Tetragonal Ti8MgPdZn2 from first principles

This crystal was derived from Ti4AgZn (P4/mmm) by replacing 50% of the Ag by Pd in an ordered pattern, then replacing Ag by Mg.

Method
Our DFT code relaxed the cell in r2SCAN, with our DFT code's soft PAW datasets, plane waves to 500 eV, Gaussian smearing of 0.1 eV. That geometry also served for the hybrid HSE06 (our DFT code). A copy was also relaxed with PBEsol (our DFT code).

Computing times, on virtual CPUs of a shared AMD EPYC server
Method | k-points | One run
r2SCAN (our DFT code) | 8×8×8 | 2 min on 1 CPU
r2SCAN (VASP) | 8×8×8 | not given
PBEsol (our DFT code) | 8×8×8 | 72 s on 1 CPU
HSE06 (our DFT code) | 8×8×8 | 70 s on 16 CPUs
One run is the wall time to compute the 12-atom cell from scratch, at fixed geometry with those k-points, plus any analysis of its bands, orbitals and charges, which differs between methods.

HSE06 tends to make a metal's bands too wide and its moments too large, so a GGA is often nearer to measurement. The density of states is a broadened average over interpolated bands, and can be 20% or more from the value at the Fermi level itself.

Structure
The crystal is tetragonal (I4/mmm). Its primitive cell in POSCAR format:
Ti8MgPdZn2
1.0
0 -4.1757 0
0 0 -4.1757
11.3925 2.0879 2.0879
Ti Zn Pd Mg
8 2 1 1
Direct
0.1726 0.1726 0.3452
0.6711 0.6711 0.3422
0.3289 0.3289 0.6578
0.8274 0.8274 0.6548
0.0897 0.5897 0.1795
0.5897 0.0897 0.1795
0.4103 0.9103 0.8205
0.9103 0.4103 0.8205
0.25 0.75 0.5
0.75 0.25 0.5
0 0 0
0.5 0.5 0

Properties
Formation energy (eV/atom): r2SCAN gives −0.194, PBEsol gives −0.182
Volume per atom (Å³): r2SCAN gives 16.55, PBEsol gives 16.13
Bulk modulus (GPa): PBEsol gives 117
Density of states within 0.4 eV of E_F (states/eV per atom): r2SCAN gives 0.80, HSE06 gives 0.52, PBEsol gives 0.93
Shear modulus (GPa): PBEsol gives 43

It has no band gap in r2SCAN, and the states at the Fermi level are mainly Ti d. It has none in HSE06 either. The machine-learned potential PET-OMAD-S has no result, as it relaxes the crystal to another structure.

Stability
At 0 K, PBEsol finds no imaginary vibration at the zone centre.